Relaxed structures: In3Te4

Sheets with different numbers of (0001) layers were taken from layered In3Te4, stacked as in the bulk. Each sheet stands free in vacuum, and its atoms and in-plane lattice relaxed.

In3Te4 (R-3m), relaxed in PBE+D3(BJ) (Quantum ESPRESSO):
{"group": "R-3m", "cell": {"a": 4.281, "c": 39.76}, "sites": [["In", "3a", 0, 0, 0], ["In", "6c", 0, 0, 0.4279], ["Te", "6c", 0, 0, 0.132], ["Te", "6c", 0, 0, 0.2892]]}

In3Te4 (R-3m), relaxed in LDA (CP2K):
{"group": "R-3m", "cell": {"a": 4.246, "c": 39.759}, "sites": [["In", "3a", 0, 0, 0], ["In", "6c", 0, 0, 0.4272], ["Te", "6c", 0, 0, 0.1307], ["Te", "6c", 0, 0, 0.2897]]}

A sheet of In3Te4 (R-3m), 1 layer, relaxed in PBE+D3(BJ) (Quantum ESPRESSO):
7
Lattice="4.2532 0 0 -2.1266 3.6834 0 0 0 23.5405" pbc="T T F"
Te 0 0 6.463
In 0 2.456 7.95
Te 2.127 1.228 10.01
In 0 0 11.77
Te 0 2.456 13.53
In 2.127 1.228 15.59
Te 0 0 17.078

A sheet of In3Te4 (R-3m), 1 layer, relaxed in LDA (CP2K):
7
Lattice="4.2172 0 0 -2.1086 3.6522 0 0 0 23.5405" pbc="T T F"
Te 0 0 6.537
In 0 2.435 7.994
Te 2.109 1.217 10.032
In 0 0 11.77
Te 0 2.435 13.508
In 2.109 1.217 15.546
Te 0 0 17.004

A sheet of In3Te4 (R-3m), 2 layers, relaxed in PBE+D3(BJ) (Quantum ESPRESSO) (doubtful):
14
Lattice="4.2689 0 0 -2.1344 3.697 0 0 0 36.8922" pbc="T T F"
Te 0 0 6.536
In 0 2.465 8.017
Te 2.134 1.232 10.064
In 0 0 11.811
Te 0 2.465 13.582
In 2.134 1.232 15.594
Te 0 0 17.092
Te 0 2.465 19.8
In 2.134 1.232 21.299
Te 0 0 23.31
In 0 2.465 25.081
Te 2.134 1.232 26.828
In 0 0 28.875
Te 0 2.465 30.356

A sheet of In3Te4 (R-3m), 2 layers, relaxed in LDA (CP2K):
14
Lattice="4.2315 0 0 -2.1158 3.6646 0 0 0 36.8922" pbc="T T F"
Te 0 0 6.589
In 0 2.443 8.041
Te 2.116 1.222 10.069
In 0 0 11.795
Te 0 2.443 13.543
In 2.116 1.222 15.55
Te 0 0 17.026
Te 0 2.443 19.866
In 2.116 1.222 21.342
Te 0 0 23.349
In 0 2.443 25.097
Te 2.116 1.222 26.823
In 0 0 28.851
Te 0 2.443 30.303
